Tetragonal TaNbNi4Al6 from first principles

TaNbNi4Al6 was modelled from NbRh2Al3 (P4/mmm) by replacing 50% of the Nb by Ta in an ordered pattern, then replacing Rh by Ni.

We optimised the atoms and lattice with plane-wave r2SCAN, keeping the symmetry. For comparison we relaxed it with the hybrid HSE06, PBEsol and the machine-learned potential PET-OMat-S.

Computing times, on virtual CPUs of a shared AMD EPYC server
Method | k-points | One run
r2SCAN | 8×8×8 | 93 s on 1 CPU
PBEsol | 8×8×8 | 60 s on 1 CPU
r2SCAN+rVV10 | 8×8×8 | 44 s on 1 CPU
HSE06 | 8×8×8 | 46 s on 12 CPUs
HISS | 8×8×8 | 89 s on 12 CPUs
PET-OMat-S | n/a | under 1 s on 1 CPU
One run is the wall time to compute the 12-atom cell from scratch, at fixed geometry with those k-points, plus any analysis of its bands, orbitals and charges, which differs between methods.

The properties listed below are for a state with no moment on Ni. HSE06 tends to make a metal's bands too wide and its moments too large, so a GGA is often nearer to measurement. The density of states is a broadened average over interpolated bands, and can be 20% or more from the value at the Fermi level itself.

The crystal is tetragonal (I4/mmm). Its primitive cell in extended XYZ format, in Å:
12
Lattice="2.8571 -2.8571 0 2.8571 2.8571 0 -2.8571 0 9.7835" pbc="T T T"
Al 1.429 1.429 4.892
Al 1.429 -1.429 4.892
Al 1.429 1.429 2.034
Al 1.429 -1.429 2.034
Al 1.429 1.429 7.75
Al 1.429 -1.429 7.75
Ta 0 0 0
Nb 2.857 0 0
Ni 0 0 3.445
Ni 2.857 0 3.442
Ni 0 0 6.342
Ni 2.857 0 6.339

Formation energy (eV/atom): r2SCAN gives −0.573, HSE06 gives −0.616, PBEsol gives −0.548, PET-OMat-S gives −0.543
Volume per atom (Å³): r2SCAN gives 13.31, HSE06 gives 13.30, PBEsol gives 13.22, PET-OMat-S gives 13.58
Bulk modulus (GPa): PBEsol gives 169, PET-OMat-S gives 157
Density of states within 0.4 eV of E_F (states/eV per atom): r2SCAN gives 0.41, HSE06 gives 0.29, PBEsol gives 0.42
Shear modulus (GPa): PBEsol gives 83, PET-OMat-S gives 78
Debye temperature from elasticity (K): PBEsol gives 482, PET-OMat-S gives 471

It has no band gap in r2SCAN, and the states at the Fermi level are mainly Ni d and Al p. It has none in HSE06 or HISS either.

At 0 K, r2SCAN finds no imaginary vibration at the zone centre.